Relaxed structures: MgCu5

Films of MgCu5 were cut with (100) or (110) faces. Each has the bulk's composition, and bare surfaces. Indices refer to the conventional cell of the ordered crystal (C2/m). On the cubic axes of the simpler crystal in which Mg and Cu aren't told apart, (100) is of the type {110} and (110) is of the type {311}. The in-plane lattice was held at the bulk's, and all atoms relaxed.

MgCu5 (C2/m), relaxed in r2SCAN+rVV10:
{"group": "C2/m", "cell": {"a": 8.189, "b": 3.671, "c": 5.163, "beta": 108.71}, "sites": [["Cu", "2c", 0, 0, 0.5], ["Cu", "4i", 0.1645, 0.5, 0.8224], ["Cu", "4i", 0.174, 0.5, 0.3423], ["Mg", "2a", 0, 0, 0]]}

The (100) surface of MgCu5 (C2/m), 11.6 Å film, relaxed in r2SCAN+rVV10:
18
Lattice="3.6718 0 0 0 5.1621 0 0 0 23.4591" pbc="T T F"
Cu 0 0.083 6.694
Cu 0 2.493 6.658
Mg 1.836 3.863 7.767
Cu 1.836 1.283 7.869
Cu 0 2.536 9.163
Cu 0 5.16 9.218
Cu 1.836 1.231 10.386
Cu 1.836 3.889 10.437
Mg 0 2.537 11.73
Cu 0 5.118 11.73
Cu 1.836 1.185 13.022
Cu 1.836 3.843 13.073
Cu 0 5.076 14.241
Cu 0 2.538 14.296
Cu 1.836 3.791 15.59
Mg 1.836 1.211 15.692
Cu 0 2.581 16.801
Cu 0 4.991 16.766

The (110) surface of MgCu5 (C2/m), 10.0 Å film, relaxed in r2SCAN:
18
Lattice="5.184 -0.0009 0 -1.319 4.3084 0 0 0 21.8726" pbc="T T F"
Cu 0.093 4.034 6.645
Cu 2.604 3.715 6.654
Mg -0.057 1.637 7.35
Cu 2.595 1.52 7.713
Cu 1.332 3.52 8.722
Cu 3.872 3.532 8.727
Cu 3.887 1.134 9.842
Cu 1.32 1.197 9.813
Mg -0.001 3.16 10.936
Cu 2.591 3.159 10.936
Cu 2.615 0.876 12.031
Cu -0.002 0.814 12.06
Cu 1.311 2.787 13.146
Cu 3.851 2.798 13.151
Cu 3.907 0.49 14.16
Mg 1.375 0.374 14.523
Cu -0.094 2.286 15.228
Cu 2.579 2.603 15.218

The (110) surface of MgCu5 (C2/m), 10.0 Å film, relaxed in PBEsol:
18
Lattice="5.1636 0 0 -1.313 4.2921 0 0 0 21.8726" pbc="T T F"
Cu 2.592 3.708 6.665
Cu 0.092 4.019 6.654
Mg -0.053 1.632 7.356
Cu 2.587 1.517 7.724
Cu 1.326 3.51 8.73
Cu 3.857 3.52 8.735
Cu 3.873 1.131 9.846
Cu 1.315 1.193 9.816
Mg 0 3.148 10.936
Cu 2.582 3.148 10.936
Cu 2.604 0.872 12.027
Cu -0.002 0.811 12.057
Cu 1.307 2.776 13.138
Cu 3.838 2.786 13.143
Cu 3.889 0.486 14.149
Mg 1.366 0.371 14.517
Cu -0.092 2.277 15.218
Cu 2.571 2.587 15.207

The (110) surface of MgCu5 (C2/m), 10.0 Å film, relaxed in r2SCAN+rVV10:
18
Lattice="5.1621 0 0 -1.3126 4.2906 0 0 0 21.8726" pbc="T T F"
Cu 2.597 3.694 6.662
Cu 0.096 4.016 6.65
Mg -0.058 1.63 7.351
Cu 2.584 1.512 7.725
Cu 1.326 3.505 8.729
Cu 3.857 3.519 8.734
Cu 3.872 1.132 9.845
Cu 1.313 1.192 9.816
Mg 0 3.147 10.936
Cu 2.581 3.147 10.936
Cu 2.603 0.871 12.028
Cu 0 0.811 12.056
Cu 1.305 2.774 13.139
Cu 3.836 2.789 13.143
Cu 3.891 0.491 14.147
Mg 1.371 0.373 14.521
Cu -0.096 2.277 15.222
Cu 2.566 2.599 15.211
